Crystal record: Ga2Al5As7 (C2)

The starting structure is that of AlAs (F-43m), with 2/7 of the Al replaced by Ga in one ordered arrangement.

Structure relaxed by PBEsol in the program GPAW. Also run on that structure: the hybrid HSE06@PBE (GPAW). Relaxed separately: the machine-learned potential MACE-MPA-0+D3(BJ).

Computing times, on virtual CPUs of a shared server
Method | k-points | One run
PBEsol (GPAW) | 5×5×3 | 1.9 min on 2 CPUs
mBJ (VASP) | 5×5×3 | not given
HSE06@PBE (GPAW) | 3×3×2 | 3.1 min on 2 CPUs
MACE-MPA-0+D3(BJ) | n/a | under 1 s on 1 CPU
One run is the wall time to compute the 14-atom cell from scratch, at fixed geometry with those k-points, plus any analysis of its bands, orbitals and charges, which differs between methods.

The HSE06@PBE k-mesh misses a band edge, which was reached by a step of 0.35 eV along the PBEsol bands.

The crystal is monoclinic, C2 (No. 5), with a = 12.714 Å, b = 5.687 Å, c = 8.992 Å, β = 98.1°. Its sites are Al 4c (0.0715, 0.072, 0.214), 2b (0, 0.571, 1/2), 4c (0.3571, 0.072, 0.072); Ga 4c (0.2143, 0.071, 0.643); As 4c (0.3577, 0.321, 0.572), 4c (0.0711, 0.322, 0.715), 4c (0.2141, 0.321, 0.142), 2a (0, 0.821, 0).

Method | Band gap (eV) | Formation energy (eV/atom) | Volume per atom (Å³) | Bulk modulus (GPa)
PBEsol | 1.35 | −0.395 | 22.98 | n/a
HSE06@PBE | 2.09 | n/a | n/a | n/a
MACE-MPA-0+D3(BJ) | n/a | −0.396 | 22.81 | 85

In PBEsol the valence edge is mainly As p; the conduction edge is mainly Al p and As s.

The measured band gap is 2.112 eV at 2 K (Purón et al., 1999; on samples of about this composition whose sites are disordered), while HSE06@PBE gives 2.09 eV.

At 0 K, MACE-MPA-0+D3(BJ) finds no imaginary vibration in a supercell of 56 atoms.